Relaxed structures: TiPtNiZn

In TiPtNiZn, every Zn atom was replaced by Mg, Cd or Hg. Each began in the structure of TiPtNiZn, and the atoms and the lattice relaxed within its symmetry.

TiPtNiZn (I-4m2), relaxed in PBEsol (GPAW):
{"group": "I-4m2", "cell": {"a": 3.82, "c": 7.302}, "sites": [["Ni", "2d", 0, 0.5, 0.75], ["Pt", "2c", 0, 0.5, 0.25], ["Ti", "2a", 0, 0, 0], ["Zn", "2b", 0, 0, 0.5]]}

TiPtNiZn (I-4m2), relaxed in WC (Quantum ESPRESSO):
{"group": "I-4m2", "cell": {"a": 3.823, "c": 7.302}, "sites": [["Ni", "2d", 0, 0.5, 0.75], ["Pt", "2c", 0, 0.5, 0.25], ["Ti", "2a", 0, 0, 0], ["Zn", "2b", 0, 0, 0.5]]}

TiPtNiZn (I-4m2), relaxed in BEEF-vdW (VASP):
{"group": "I-4m2", "cell": {"a": 3.902, "c": 7.386}, "sites": [["Ni", "2d", 0, 0.5, 0.75], ["Pt", "2c", 0, 0.5, 0.25], ["Ti", "2a", 0, 0, 0], ["Zn", "2b", 0, 0, 0.5]]}

TiPtNiMg (F-43m), relaxed in PBEsol (GPAW):
{"group": "F-43m", "cell": {"a": 6.122}, "sites": [["Mg", "4b", 0, 0, 0.5], ["Ni", "4d", 0.25, 0.25, 0.75], ["Pt", "4c", 0.25, 0.25, 0.25], ["Ti", "4a", 0, 0, 0]]}

TiPtNiMg (F-43m), relaxed in BEEF-vdW (VASP):
{"group": "F-43m", "cell": {"a": 6.219}, "sites": [["Mg", "4b", 0, 0, 0.5], ["Ni", "4c", 0.25, 0.25, 0.25], ["Pt", "4d", 0.25, 0.25, 0.75], ["Ti", "4a", 0, 0, 0]]}

TiPtNiCd (I-4m2), relaxed in BEEF-vdW (VASP):
{"group": "I-4m2", "cell": {"a": 4.08, "c": 7.519}, "sites": [["Cd", "2b", 0, 0, 0.5], ["Ni", "2d", 0, 0.5, 0.75], ["Pt", "2c", 0, 0.5, 0.25], ["Ti", "2a", 0, 0, 0]]}

TiPtNiHg (I-4m2), relaxed in PBEsol (GPAW):
{"group": "I-4m2", "cell": {"a": 3.949, "c": 7.646}, "sites": [["Hg", "2b", 0, 0, 0.5], ["Ni", "2d", 0, 0.5, 0.75], ["Pt", "2c", 0, 0.5, 0.25], ["Ti", "2a", 0, 0, 0]]}

TiPtNiHg (I-4m2), relaxed in WC (Quantum ESPRESSO):
{"group": "I-4m2", "cell": {"a": 3.948, "c": 7.664}, "sites": [["Hg", "2b", 0, 0, 0.5], ["Ni", "2d", 0, 0.5, 0.75], ["Pt", "2c", 0, 0.5, 0.25], ["Ti", "2a", 0, 0, 0]]}

TiPtNiHg (I-4m2), relaxed in BEEF-vdW (VASP):
{"group": "I-4m2", "cell": {"a": 4.045, "c": 7.751}, "sites": [["Hg", "2b", 0, 0, 0.5], ["Ni", "2d", 0, 0.5, 0.75], ["Pt", "2c", 0, 0.5, 0.25], ["Ti", "2a", 0, 0, 0]]}

TiPtNiCd (I-4m2), held on the lattice of TiPtNiZn, spin-polarized, relaxed in r2SCAN (VASP):
{"group": "I-4m2", "cell": {"a": 3.856, "c": 7.294}, "sites": [["Cd", "2b", 0, 0, 0.5], ["Ni", "2d", 0, 0.5, 0.75], ["Pt", "2c", 0, 0.5, 0.25], ["Ti", "2a", 0, 0, 0]]}

TiPtNiCd (I-4m2), held on the lattice of TiPtNiZn, spin-polarized, relaxed in PBEsol (GPAW):
{"group": "I-4m2", "cell": {"a": 3.82, "c": 7.302}, "sites": [["Cd", "2b", 0, 0, 0.5], ["Ni", "2d", 0, 0.5, 0.75], ["Pt", "2c", 0, 0.5, 0.25], ["Ti", "2a", 0, 0, 0]]}

TiPtNiCd (I-4m2), held on the lattice of TiPtNiZn, spin-polarized, relaxed in BEEF-vdW (VASP):
{"group": "I-4m2", "cell": {"a": 3.902, "c": 7.386}, "sites": [["Cd", "2b", 0, 0, 0.5], ["Ni", "2d", 0, 0.5, 0.75], ["Pt", "2c", 0, 0.5, 0.25], ["Ti", "2a", 0, 0, 0]]}
